Relaxed structures: SrSe

Biaxial strain was applied to SrSe in the (001) plane. Positive strain is tensile. The atoms and the rest of the lattice relaxed, so that the only stress is the imposed one.

SrSe (Fm-3m), -3% biaxial strain in the (001) plane, relaxed in PBEsol (VASP):
{"group": "I4/mmm", "cell": {"a": 4.255, "c": 6.256}, "sites": [["Se", "2b", 0, 0, 0.5], ["Sr", "2a", 0, 0, 0]]}

SrSe (Fm-3m), -3% biaxial strain in the (001) plane, relaxed in WC (ABINIT):
{"group": "I4/mmm", "cell": {"a": 4.25, "c": 6.248}, "sites": [["Se", "2b", 0, 0, 0.5], ["Sr", "2a", 0, 0, 0]]}

SrSe (Fm-3m), -3% biaxial strain in the (001) plane, relaxed in r2SCAN (GPAW):
{"group": "I4/mmm", "cell": {"a": 4.306, "c": 6.336}, "sites": [["Se", "2b", 0, 0, 0.5], ["Sr", "2a", 0, 0, 0]]}

SrSe (Fm-3m), -3% biaxial strain in the (001) plane, relaxed in optB88-vdW (CP2K):
{"group": "I4/mmm", "cell": {"a": 4.304, "c": 6.327}, "sites": [["Se", "2b", 0, 0, 0.5], ["Sr", "2a", 0, 0, 0]]}

SrSe (Fm-3m), -1.5% biaxial strain in the (001) plane, relaxed in PBEsol (VASP):
{"group": "I4/mmm", "cell": {"a": 4.321, "c": 6.23}, "sites": [["Se", "2b", 0, 0, 0.5], ["Sr", "2a", 0, 0, 0]]}

SrSe (Fm-3m), -1.5% biaxial strain in the (001) plane, relaxed in WC (ABINIT):
{"group": "I4/mmm", "cell": {"a": 4.316, "c": 6.222}, "sites": [["Se", "2b", 0, 0, 0.5], ["Sr", "2a", 0, 0, 0]]}

SrSe (Fm-3m), -1.5% biaxial strain in the (001) plane, relaxed in r2SCAN (GPAW):
{"group": "I4/mmm", "cell": {"a": 4.372, "c": 6.306}, "sites": [["Se", "2b", 0, 0, 0.5], ["Sr", "2a", 0, 0, 0]]}

SrSe (Fm-3m), -1.5% biaxial strain in the (001) plane, relaxed in optB88-vdW (CP2K):
{"group": "I4/mmm", "cell": {"a": 4.37, "c": 6.3}, "sites": [["Se", "2b", 0, 0, 0.5], ["Sr", "2a", 0, 0, 0]]}

SrSe (Fm-3m), +1.5% biaxial strain in the (001) plane, relaxed in PBEsol (VASP):
{"group": "I4/mmm", "cell": {"a": 4.453, "c": 6.179}, "sites": [["Se", "2b", 0, 0, 0.5], ["Sr", "2a", 0, 0, 0]]}

SrSe (Fm-3m), +1.5% biaxial strain in the (001) plane, relaxed in WC (ABINIT):
{"group": "I4/mmm", "cell": {"a": 4.447, "c": 6.17}, "sites": [["Se", "2b", 0, 0, 0.5], ["Sr", "2a", 0, 0, 0]]}

SrSe (Fm-3m), +1.5% biaxial strain in the (001) plane, relaxed in r2SCAN (GPAW):
{"group": "I4/mmm", "cell": {"a": 4.506, "c": 6.25}, "sites": [["Se", "2b", 0, 0, 0.5], ["Sr", "2a", 0, 0, 0]]}

SrSe (Fm-3m), +1.5% biaxial strain in the (001) plane, relaxed in optB88-vdW (CP2K):
{"group": "I4/mmm", "cell": {"a": 4.503, "c": 6.249}, "sites": [["Se", "2b", 0, 0, 0.5], ["Sr", "2a", 0, 0, 0]]}

SrSe (Fm-3m), +3% biaxial strain in the (001) plane, relaxed in PBEsol (VASP):
{"group": "I4/mmm", "cell": {"a": 4.518, "c": 6.154}, "sites": [["Se", "2b", 0, 0, 0.5], ["Sr", "2a", 0, 0, 0]]}

SrSe (Fm-3m), +3% biaxial strain in the (001) plane, relaxed in WC (ABINIT):
{"group": "I4/mmm", "cell": {"a": 4.513, "c": 6.146}, "sites": [["Se", "2b", 0, 0, 0.5], ["Sr", "2a", 0, 0, 0]]}

SrSe (Fm-3m), +3% biaxial strain in the (001) plane, relaxed in r2SCAN (GPAW):
{"group": "I4/mmm", "cell": {"a": 4.572, "c": 6.223}, "sites": [["Se", "2b", 0, 0, 0.5], ["Sr", "2a", 0, 0, 0]]}

SrSe (Fm-3m), +3% biaxial strain in the (001) plane, relaxed in optB88-vdW (CP2K):
{"group": "I4/mmm", "cell": {"a": 4.57, "c": 6.224}, "sites": [["Se", "2b", 0, 0, 0.5], ["Sr", "2a", 0, 0, 0]]}

SrSe (Fm-3m), +3% biaxial strain in the (001) plane, other dimensions held, relaxed in PBEsol (VASP):
{"group": "I4/mmm", "cell": {"a": 4.518, "c": 6.204}, "sites": [["Se", "2b", 0, 0, 0.5], ["Sr", "2a", 0, 0, 0]]}

SrSe (Fm-3m), +3% biaxial strain in the (001) plane, other dimensions held, relaxed in WC (ABINIT):
{"group": "I4/mmm", "cell": {"a": 4.513, "c": 6.196}, "sites": [["Se", "2b", 0, 0, 0.5], ["Sr", "2a", 0, 0, 0]]}

SrSe (Fm-3m), +3% biaxial strain in the (001) plane, other dimensions held, relaxed in r2SCAN (GPAW):
{"group": "I4/mmm", "cell": {"a": 4.572, "c": 6.278}, "sites": [["Se", "2b", 0, 0, 0.5], ["Sr", "2a", 0, 0, 0]]}

SrSe (Fm-3m), +3% biaxial strain in the (001) plane, other dimensions held, relaxed in optB88-vdW (CP2K):
{"group": "I4/mmm", "cell": {"a": 4.57, "c": 6.275}, "sites": [["Se", "2b", 0, 0, 0.5], ["Sr", "2a", 0, 0, 0]]}
